Relaxed structures: Ba2UCuO6

Films of Ba2UCuO6 with (100) faces were cut to different thicknesses. Each has the bulk's composition, and bare surfaces. The in-plane lattice was held at the bulk's, and all atoms relaxed.

The (100) surface of Ba2UCuO6 (I4/m), 5.7 Å film, spin-polarized, relaxed in PBEsol:
20
Lattice="8.9632 0 0 0 5.6972 0 0 0 18.4505" pbc="T T F"
O 0 4.742 6.762
O 4.482 1.313 6.952
Ba 2.444 0.09 7.729
Ba 6.519 0.09 7.729
U 0 3.058 7.736
O 1.971 3.004 7.862
O 6.992 3.004 7.862
Cu 4.482 2.7 8.099
O 0 1.273 8.724
O 4.482 4.445 8.842
O 0 4.1 9.608
O 4.482 1.575 9.727
Cu 0 0.148 10.352
O 2.511 5.542 10.588
O 6.452 5.542 10.588
Ba 2.038 2.759 10.722
Ba 6.926 2.759 10.722
U 4.482 5.488 10.714
O 0 1.536 11.498
O 4.482 3.804 11.689

The (100) surface of Ba2UCuO6 (I4/m), 5.7 Å film, spin-polarized, relaxed in r2SCAN:
20
Lattice="9.0078 0 0 0 5.7455 0 0 0 18.4505" pbc="T T F"
O 0 4.743 6.733
O 4.504 1.338 6.935
Ba 2.456 0.087 7.683
Ba 6.552 0.087 7.683
U 0 3.076 7.739
O 1.969 3.016 7.849
O 7.039 3.016 7.849
Cu 4.504 2.719 8.092
O 0 1.275 8.711
O 4.504 4.476 8.828
O 0 4.142 9.623
O 4.504 1.598 9.74
Cu 0 0.154 10.359
O 2.535 5.603 10.602
O 6.473 5.603 10.602
U 4.504 5.542 10.711
Ba 2.048 2.786 10.767
Ba 6.96 2.786 10.767
O 0 1.535 11.515
O 4.504 3.876 11.718

The (100) surface of Ba2UCuO6 (I4/m), 8.5 Å film, spin-polarized, relaxed in PBEsol:
30
Lattice="8.9632 0 0 0 5.6972 0 0 0 21.2991" pbc="T T F"
O 0 4.862 6.765
O 4.482 1.443 6.864
Ba 2.42 0.23 7.688
Ba 6.544 0.23 7.688
U 0 3.162 7.718
O 1.986 3.126 7.803
O 6.977 3.126 7.803
Cu 4.482 2.86 7.973
O 0 1.444 8.758
O 4.482 4.579 8.821
O 4.482 1.743 9.577
O 0 4.168 9.594
Cu 0 0 10.65
O 2.433 0 10.65
U 4.482 0 10.65
O 6.53 0 10.65
Ba 2.106 2.849 10.65
Ba 6.857 2.849 10.65
O 0 1.529 11.705
O 4.482 3.955 11.722
O 4.482 1.119 12.478
O 0 4.253 12.541
Cu 4.482 2.837 13.326
O 1.986 2.572 13.496
O 6.977 2.572 13.496
U 0 2.535 13.581
Ba 2.42 5.467 13.611
Ba 6.544 5.467 13.611
O 4.482 4.254 14.435
O 0 0.835 14.534

The (100) surface of Ba2UCuO6 (I4/m), 8.5 Å film, spin-polarized, relaxed in r2SCAN:
30
Lattice="9.0078 0 0 0 5.7455 0 0 0 21.2991" pbc="T T F"
O 0 4.862 6.722
O 4.504 1.459 6.83
Ba 2.439 0.22 7.638
Ba 6.569 0.22 7.638
U 0 3.177 7.703
O 1.985 3.132 7.774
O 7.023 3.132 7.774
Cu 4.504 2.868 7.955
O 0 1.458 8.758
O 4.504 4.601 8.811
O 4.504 1.743 9.567
O 0 4.225 9.579
Cu 0 0 10.65
O 2.455 0 10.65
U 4.504 0 10.65
O 6.552 0 10.65
Ba 2.126 2.873 10.65
Ba 6.881 2.873 10.65
O 0 1.521 11.72
O 4.504 4.003 11.732
O 4.504 1.145 12.488
O 0 4.288 12.541
Cu 4.504 2.878 13.344
O 1.985 2.614 13.525
O 7.023 2.614 13.525
U 0 2.569 13.596
Ba 2.439 5.525 13.661
Ba 6.569 5.525 13.661
O 4.504 4.287 14.469
O 0 0.884 14.577

The (100) surface of Ba2UCuO6 (I4/m), 11.4 Å film, spin-polarized, relaxed in PBEsol:
40
Lattice="8.9632 0 0 0 5.6972 0 0 0 24.1477" pbc="T T F"
O 0 4.775 6.77
O 4.482 1.373 6.858
Ba 2.426 0.165 7.708
Ba 6.537 0.165 7.708
O 1.98 3.048 7.831
O 6.983 3.048 7.831
U 0 3.088 7.76
Cu 4.482 2.797 7.959
O 0 1.375 8.903
O 4.482 4.498 8.863
O 0 4.196 9.537
O 4.482 1.706 9.558
O 2.464 0.013 10.634
O 6.499 0.013 10.634
Cu 0 0.08 10.612
Ba 2.186 2.882 10.625
Ba 6.777 2.882 10.625
U 4.482 5.677 10.678
O 0 1.645 11.732
O 4.482 3.988 11.882
O 0 4.557 12.266
O 4.482 1.204 12.416
O 2.017 2.836 13.514
Cu 4.482 2.769 13.536
O 6.946 2.836 13.514
U 0 2.869 13.469
Ba 2.295 5.664 13.523
Ba 6.668 5.664 13.523
O 0 1.142 14.59
O 4.482 4.35 14.61
O 4.482 1.473 15.245
O 0 4.048 15.285
Cu 0 0.051 16.188
O 2.501 5.498 16.317
O 6.462 5.498 16.317
Ba 2.056 2.684 16.439
Ba 6.907 2.684 16.439
U 4.482 5.458 16.387
O 0 1.476 17.289
O 4.482 3.771 17.377

The (100) surface of Ba2UCuO6 (I4/m), 11.4 Å film, spin-polarized, relaxed in r2SCAN:
40
Lattice="9.0078 0 0 0 5.7455 0 0 0 24.1477" pbc="T T F"
O 0 4.802 6.706
O 4.504 1.41 6.808
Ba 2.44 0.177 7.642
Ba 6.568 0.177 7.642
U 0 3.13 7.721
O 1.982 3.08 7.78
O 7.026 3.08 7.78
Cu 4.504 2.825 7.925
O 4.504 4.537 8.836
O 0 1.418 8.864
O 4.504 1.72 9.53
O 0 4.262 9.507
O 2.486 0.022 10.621
O 6.522 0.022 10.621
Cu 0 0.073 10.611
Ba 2.193 2.913 10.612
Ba 6.815 2.913 10.612
U 4.504 5.739 10.659
O 0 1.635 11.74
O 4.504 4.056 11.88
O 0 4.563 12.268
O 4.504 1.238 12.407
Cu 4.504 2.8 13.537
U 0 2.879 13.488
O 2.018 2.85 13.527
O 6.99 2.85 13.527
Ba 2.311 5.705 13.536
Ba 6.697 5.705 13.536
O 0 1.153 14.618
O 4.504 4.356 14.641
O 4.504 1.455 15.284
O 0 4.081 15.312
Cu 0 0.048 16.222
O 2.522 5.538 16.367
U 4.504 5.488 16.427
O 6.486 5.538 16.367
Ba 2.064 2.696 16.506
Ba 6.944 2.696 16.506
O 0 1.462 17.34
O 4.504 3.816 17.442
